Relaxed structures: ZrReSe4

In a sheet of ZrReSe4, one Re atom in 6 was replaced by In or Bi. All runs used one cell of 36 atoms, in which the atoms and the in-plane lattice relaxed.

A sheet of ZrReSe4, relaxed in r2SCAN:
36
Lattice="10.4782 6.1349 0 -10.4782 6.1349 0 0 0 16.7154" pbc="T T F"
Se -6.985 8.11 6.563
Se 0 8.11 6.563
Se 6.985 8.11 6.563
Se -8.719 5.215 6.702
Se -5.252 5.215 6.702
Se -1.733 5.215 6.702
Se 1.733 5.215 6.702
Se 5.252 5.215 6.702
Se 8.719 5.215 6.702
Se 0 1.91 6.958
Se -3.493 8.045 6.958
Se 3.493 8.045 6.958
Zr -3.493 3.979 8.337
Zr 3.493 3.979 8.337
Zr 0 10.114 8.337
Zr -6.985 4.177 8.379
Zr 0 4.177 8.379
Zr 6.985 4.177 8.379
Re -8.371 7.146 8.358
Re -5.6 7.146 8.358
Re -1.385 7.146 8.358
Re 1.385 7.146 8.358
Re 5.6 7.146 8.358
Re 8.371 7.146 8.358
Se 0 0.112 9.757
Se -3.493 6.247 9.757
Se 3.493 6.247 9.757
Se -1.759 2.942 10.013
Se 1.759 2.942 10.013
Se -5.252 9.076 10.013
Se -1.733 9.076 10.013
Se 1.733 9.076 10.013
Se 5.252 9.076 10.013
Se -6.985 6.182 10.153
Se 0 6.182 10.153
Se 6.985 6.182 10.153

A sheet of ZrReSe4, relaxed in PBEsol:
36
Lattice="10.2554 5.9301 0 -10.2554 5.9301 0 0 0 16.7154" pbc="T T F"
Se -6.837 7.823 6.523
Se 0 7.823 6.523
Se 6.837 7.823 6.523
Se -8.506 5.025 6.653
Se -5.167 5.025 6.653
Se -1.67 5.025 6.653
Se 1.67 5.025 6.653
Se 5.167 5.025 6.653
Se 8.506 5.025 6.653
Se 0 1.821 6.938
Se -3.418 7.751 6.938
Se 3.418 7.751 6.938
Zr -3.418 3.841 8.289
Zr 3.418 3.841 8.289
Zr 0 9.771 8.289
Zr -6.837 4.043 8.427
Zr 0 4.043 8.427
Zr 6.837 4.043 8.427
Re -8.229 6.907 8.358
Re -5.445 6.907 8.358
Re -1.392 6.907 8.358
Re 1.392 6.907 8.358
Re 5.445 6.907 8.358
Re 8.229 6.907 8.358
Se 0 0.133 9.778
Se -3.418 6.063 9.778
Se 3.418 6.063 9.778
Se -1.749 2.859 10.062
Se 1.749 2.859 10.062
Se -5.167 8.789 10.062
Se -1.67 8.789 10.062
Se 1.67 8.789 10.062
Se 5.167 8.789 10.062
Se -6.837 5.991 10.192
Se 0 5.991 10.192
Se 6.837 5.991 10.192

A sheet of ZrReSe4, relaxed in r2SCAN+D3(BJ)-ATM:
36
Lattice="10.4275 6.0931 0 -10.4275 6.0931 0 0 0 16.7154" pbc="T T F"
Se -6.952 8.055 6.557
Se 0 8.055 6.557
Se 6.952 8.055 6.557
Se -8.674 5.175 6.693
Se -5.23 5.175 6.693
Se -1.722 5.175 6.693
Se 1.722 5.175 6.693
Se 5.23 5.175 6.693
Se 8.674 5.175 6.693
Se 0 1.893 6.952
Se -3.476 7.986 6.952
Se 3.476 7.986 6.952
Zr -3.476 3.954 8.329
Zr 3.476 3.954 8.329
Zr 0 10.047 8.329
Zr -6.952 4.147 8.386
Zr 0 4.147 8.386
Zr 6.952 4.147 8.386
Re -8.337 7.097 8.358
Re -5.566 7.097 8.358
Re -1.386 7.097 8.358
Re 1.386 7.097 8.358
Re 5.566 7.097 8.358
Re 8.337 7.097 8.358
Se 0 0.115 9.764
Se -3.476 6.208 9.764
Se 3.476 6.208 9.764
Se -1.754 2.926 10.022
Se 1.754 2.926 10.022
Se -5.23 9.019 10.022
Se -1.722 9.019 10.022
Se 1.722 9.019 10.022
Se 5.23 9.019 10.022
Se -6.952 6.139 10.159
Se 0 6.139 10.159
Se 6.952 6.139 10.159

In substituting for Re in a sheet of ZrReSe4, 1 in 6, relaxed in r2SCAN:
36
Lattice="10.8068 6.1856 0 -10.8068 6.1856 0 0 0 16.7154" pbc="T T F"
Se 0.095 8.14 6.514
Se 7.076 8.199 6.573
Se -5.402 5.216 6.736
Se 1.782 5.213 6.723
Se 5.438 5.215 6.731
Se -1.75 5.295 6.723
Se 1.822 11.294 6.7
Se 8.933 5.281 6.756
Se -6.924 8.23 6.819
Se -0.381 2.085 6.885
Se 3.597 7.987 6.868
Se -3.366 8.084 6.966
Zr -3.606 4.044 8.316
Zr -0.003 10.111 8.295
Zr 3.613 10.14 8.295
In 1.57 1.019 8.358
Zr 7.201 4.18 8.4
Zr -0.003 4.299 8.421
Zr 3.613 4.269 8.421
Re -5.345 7.205 8.358
Re -1.269 7.205 8.358
Re 1.475 7.205 8.358
Re 5.694 7.205 8.358
Re 8.447 7.205 8.358
Se -3.366 6.326 9.749
Se 10.426 6.139 9.83
Se 3.597 6.422 9.847
Se -6.924 6.179 9.896
Se -1.874 2.943 9.96
Se 1.822 3.115 10.016
Se -1.75 9.114 9.992
Se -5.402 9.194 9.979
Se 1.782 9.196 9.992
Se 5.438 9.195 9.985
Se 7.076 6.21 10.142
Se 0.095 6.269 10.202

In substituting for Re in a sheet of ZrReSe4, 1 in 6, relaxed in PBEsol:
36
Lattice="10.5947 6.0159 0 -10.5947 6.0159 0 0 0 16.7154" pbc="T T F"
Se 0.103 7.878 6.475
Se 6.943 7.945 6.527
Se -5.309 5.059 6.706
Se -1.712 5.134 6.686
Se 1.726 5.051 6.699
Se 5.338 5.064 6.683
Se 8.746 5.128 6.706
Se 1.796 10.957 6.66
Se 3.529 7.732 6.836
Se -6.8 8.007 6.794
Se -0.374 2.036 6.879
Se -3.29 7.863 6.965
Zr -3.548 3.882 8.283
Zr -0.02 9.808 8.252
Zr 3.542 9.836 8.313
In 1.578 0.991 8.358
Zr 7.047 4.117 8.433
Zr 3.542 4.179 8.403
Re -5.232 7.007 8.358
Re -1.255 7.007 8.358
Re 1.484 7.007 8.358
Re 5.561 7.007 8.358
Re 8.306 7.007 8.358
Zr -0.02 4.207 8.463
Se 10.221 5.962 9.836
Se -3.29 6.151 9.75
Se -6.8 6.007 9.921
Se 3.529 6.282 9.88
Se -1.849 2.87 10.009
Se -1.712 8.88 10.029
Se 5.338 8.95 10.032
Se -5.309 8.955 10.01
Se 1.726 8.963 10.016
Se 1.796 3.057 10.056
Se 0.103 6.136 10.24
Se 6.943 6.069 10.189

Bi substituting for Re in a sheet of ZrReSe4, 1 in 6, relaxed in r2SCAN:
36
Lattice="10.8382 6.2448 0 -10.8382 6.2448 0 0 0 16.7154" pbc="T T F"
Se 0.08 8.149 6.493
Se 7.064 8.295 6.584
Se 1.813 11.258 6.589
Se -5.403 5.292 6.73
Se 1.777 5.215 6.779
Se -1.741 5.34 6.752
Se 5.437 5.257 6.766
Se 8.93 5.346 6.76
Se 3.587 7.999 6.85
Se -0.419 2.138 6.934
Se -3.359 8.157 6.943
Se -6.905 8.353 6.873
Zr 0.013 10.162 8.215
Zr 3.64 10.189 8.211
Zr -3.602 4.11 8.315
Bi 1.646 1.029 8.358
Zr 7.236 4.193 8.401
Re -5.29 7.274 8.358
Re -1.277 7.274 8.358
Re 1.485 7.274 8.358
Re 5.684 7.274 8.358
Re 8.438 7.274 8.358
Zr 0.013 4.385 8.501
Zr 3.64 4.359 8.504
Se -6.905 6.194 9.843
Se 10.419 6.165 9.781
Se -3.359 6.391 9.773
Se 3.587 6.548 9.865
Se 1.777 9.332 9.937
Se 5.437 9.29 9.949
Se -1.908 2.957 9.955
Se -1.741 9.208 9.963
Se -5.403 9.255 9.986
Se 1.813 3.289 10.126
Se 7.064 6.252 10.131
Se 0.08 6.398 10.222

Bi substituting for Re in a sheet of ZrReSe4, 1 in 6, relaxed in PBEsol:
36
Lattice="10.6494 6.0778 0 -10.6494 6.0778 0 0 0 16.7154" pbc="T T F"
Se 0.084 7.9 6.458
Se 6.936 8.052 6.548
Se 1.806 10.936 6.574
Se -5.327 5.135 6.712
Se 1.726 5.068 6.735
Se 5.361 5.107 6.715
Se -1.706 5.186 6.709
Se 8.781 5.198 6.732
Se 3.522 7.748 6.823
Se -0.43 2.097 6.928
Se -3.291 7.934 6.934
Se -6.799 8.135 6.854
Zr 0.012 9.855 8.195
Zr -3.542 3.969 8.289
Zr 3.581 9.878 8.252
Bi 1.627 1.001 8.358
Zr 7.108 4.111 8.426
Re -5.187 7.079 8.358
Re -1.267 7.079 8.358
Re 1.487 7.079 8.358
Re 5.556 7.079 8.358
Re 8.302 7.079 8.358
Zr 0.012 4.303 8.52
Zr 3.581 4.28 8.464
Se 10.22 5.984 9.788
Se -3.291 6.225 9.781
Se -6.799 6.023 9.862
Se 3.522 6.41 9.893
Se -1.869 2.883 9.984
Se -5.327 9.023 10.003
Se -1.706 8.972 10.006
Se 1.726 9.091 9.98
Se 5.361 9.052 10.001
Se 1.806 3.223 10.142
Se 6.936 6.106 10.168
Se 0.084 6.259 10.257

Bi substituting for Re in a sheet of ZrReSe4, 1 in 6, relaxed in r2SCAN+D3(BJ)-ATM:
36
Lattice="10.7917 6.2083 0 -10.7917 6.2083 0 0 0 16.7154" pbc="T T F"
Se 0.081 8.096 6.486
Se 7.036 8.24 6.575
Se 1.807 11.193 6.584
Se -5.382 5.259 6.725
Se -1.735 5.306 6.742
Se 1.767 5.181 6.771
Se 5.416 5.222 6.76
Se 8.896 5.311 6.755
Se 3.576 7.951 6.844
Se -0.416 2.129 6.93
Se -3.345 8.112 6.941
Se -6.884 8.303 6.869
Zr 0.009 10.096 8.211
Zr 3.619 10.127 8.217
Zr -3.588 4.079 8.307
Bi 1.641 1.023 8.358
Zr 7.204 4.175 8.408
Re -5.266 7.231 8.358
Re -1.274 7.231 8.358
Re 1.486 7.231 8.358
Re 5.661 7.231 8.358
Re 8.407 7.231 8.358
Zr 3.619 4.336 8.498
Zr 0.009 4.367 8.505
Se 10.376 6.125 9.785
Se -6.884 6.16 9.846
Se -3.345 6.35 9.774
Se 3.576 6.512 9.871
Se 1.767 9.281 9.945
Se -1.896 2.943 9.961
Se -5.382 9.203 9.99
Se -1.734 9.156 9.974
Se 5.416 9.24 9.956
Se 1.807 3.269 10.131
Se 7.036 6.222 10.14
Se 0.081 6.366 10.229
